Relaxed structures: CrMoN2

Superlattices of CrMoN2 and SiMoN2 were built with (0001) interfaces. Each has n planes of Cr and then n of Si, and n was varied. Indices refer to the conventional cell of the ordered crystal (P63/mmc). Each stands free: its atoms and lattice relaxed, so the two kinds of layer share one in-plane lattice. The two pure crystals are given unstrained, in the same structure.

CrSiMo2N4 (P-6m2), 1 + 1 superlattice, unstable to distortion according to a learned potential, relaxed in r2SCAN (VASP):
{"group": "P-6m2", "cell": {"a": 2.743, "c": 11.098}, "sites": [["Cr", "1b", 0, 0, 0.5], ["Mo", "2g", 0, 0, 0.2548], ["N", "2h", "1/3", "2/3", 0.105], ["N", "2i", "2/3", "1/3", 0.3854], ["Si", "1a", 0, 0, 0]]}

SiMoN2 (P63/mmc), unstable to distortion according to a learned potential, relaxed in r2SCAN (VASP):
{"group": "P6_3/mmc", "cell": {"a": 2.725, "c": 11.188}, "sites": [["Mo", "2a", 0, 0, 0], ["N", "4f", "1/3", "2/3", 0.1444], ["Si", "2b", 0, 0, 0.25]]}
